Relaxed structures: MgCdHgTe3

In MgCdHgTe3, every Te atom was replaced by S or Se. Each began in the structure of MgCdHgTe3, and the atoms and the lattice relaxed within its symmetry.

MgCdHgTe3 (Cm), relaxed in LDA (Quantum ESPRESSO):
{"group": "Cm", "cell": {"a": 15.015, "b": 4.55, "c": 6.388, "beta": 115.18}, "sites": [["Cd", "2a", 0.4997, 0.5, 0.0001], ["Hg", "2a", 0.1666, 0.5, 0.6666], ["Mg", "2a", 0.3337, 0, 0.3312], ["Te", "2a", 0.1681, 0, 0.4146], ["Te", "2a", 0.3339, 0.5, 0.0895], ["Te", "2a", 0.4981, 0, 0.7481]]}

MgCdHgS3 (Cm), relaxed in LDA (Quantum ESPRESSO):
{"group": "Cm", "cell": {"a": 13.389, "b": 4.068, "c": 5.685, "beta": 115.11}, "sites": [["Cd", "2a", 0.4985, 0.5, 0.9988], ["Hg", "2a", 0.168, 0.5, 0.6667], ["Mg", "2a", 0.3335, 0, 0.337], ["S", "2a", 0.1703, 0, 0.9299], ["S", "2a", 0.3347, 0.5, 0.5689], ["S", "2a", 0.4949, 0, 0.2487]]}

MgCdHgSe3 (Cm), relaxed in LDA (Quantum ESPRESSO):
{"group": "Cm", "cell": {"a": 14.0, "b": 4.253, "c": 5.948, "beta": 115.13}, "sites": [["Cd", "2a", 0.4989, 0.5, 0.9989], ["Hg", "2a", 0.1675, 0.5, 0.6666], ["Mg", "2a", 0.3336, 0, 0.3372], ["Se", "2a", 0.1697, 0, 0.9275], ["Se", "2a", 0.3346, 0.5, 0.5717], ["Se", "2a", 0.4958, 0, 0.2481]]}
